Relaxed structures: AuAg

Films of AuAg with (10-11) faces were cut to different thicknesses. Each has the bulk's composition, and bare surfaces. Indices refer to the conventional cell of the ordered crystal (R-3m). On the cubic axes of the simpler crystal in which Ag and Au aren't told apart, (10-11) is of the type {533}. The in-plane lattice was held at the bulk's, and all atoms relaxed.

AuAg (R-3m), relaxed in PBE (Quantum ESPRESSO):
{"group": "R-3m", "cell": {"a": 2.914, "c": 29.124}, "sites": [["Ag", "6c", 0, 0, 0.1256], ["Au", "6c", 0, 0, 0.376]]}

The (10-11) surface of AuAg (R-3m), 5.0 Å film, relaxed in PBE (Quantum ESPRESSO):
8
Lattice="9.8531 -0.0009 0 -0.4306 2.882 0 0 0 17.4033" pbc="T T F"
Au 7.383 2.576 7.1
Ag 5.276 0.788 7.431
Ag 2.703 1.877 7.482
Au 0.601 0.09 7.866
Au 8.391 1.254 9.538
Ag 5.859 2.349 9.921
Ag 3.716 0.555 9.972
Au 1.178 1.649 10.303

The (10-11) surface of AuAg (R-3m), 7.5 Å film, relaxed in PBE (Quantum ESPRESSO):
12
Lattice="9.8531 -0.0009 0 -0.4306 2.882 0 0 0 19.9166" pbc="T T F"
Au 7.993 2.668 6.697
Ag 5.802 0.867 7.142
Ag 3.169 1.947 7.71
Au 0.976 0.146 8.255
Au 8.068 1.206 9.132
Ag 5.394 2.279 9.672
Ag 3.168 0.473 10.244
Au 0.493 1.547 10.785
Au 7.586 2.607 11.662
Ag 5.393 0.806 12.206
Ag 2.76 1.886 12.774
Au 0.569 0.085 13.22

The (10-11) surface of AuAg (R-3m), 10.1 Å film, relaxed in PBE (Quantum ESPRESSO):
16
Lattice="9.8531 -0.0009 0 -0.4306 2.882 0 0 0 22.4299" pbc="T T F"
Au 8.005 2.669 6.697
Ag 5.805 0.867 7.114
Ag 3.178 1.948 7.705
Au 0.994 0.149 8.295
Au 8.131 1.215 9.117
Ag 5.402 2.28 9.638
Ag 3.192 0.477 10.248
Au 0.55 1.555 10.87
Au 7.581 2.606 11.56
Ag 5.37 0.802 12.182
Ag 2.73 1.881 12.792
Au 0.431 0.064 13.313
Au 7.567 1.131 14.134
Ag 4.954 2.213 14.725
Ag 2.757 0.412 15.316
Au 0.126 1.492 15.732
